Relaxed structures: SnMoO5

In SnMoO5, every Sn atom was replaced by Si or Pb. Each began in the structure of SnMoO5, and the atoms and the lattice relaxed within its symmetry.

PbMoO5 (Amm2), held on the lattice of SnMoO5, relaxed in PBEsol:
{"group": "Amm2", "cell": {"a": 3.79, "b": 3.783, "c": 13.589}, "sites": [["Mo", "2a", 0, 0, 0.8613], ["O", "2a", 0, 0, 0.3382], ["O", "2a", 0, 0, 0.7114], ["O", "2a", 0, 0, 0.9873], ["O", "2b", 0.5, 0, 0.1002], ["O", "2b", 0.5, 0, 0.8519], ["Pb", "2a", 0, 0, 0.1498]]}
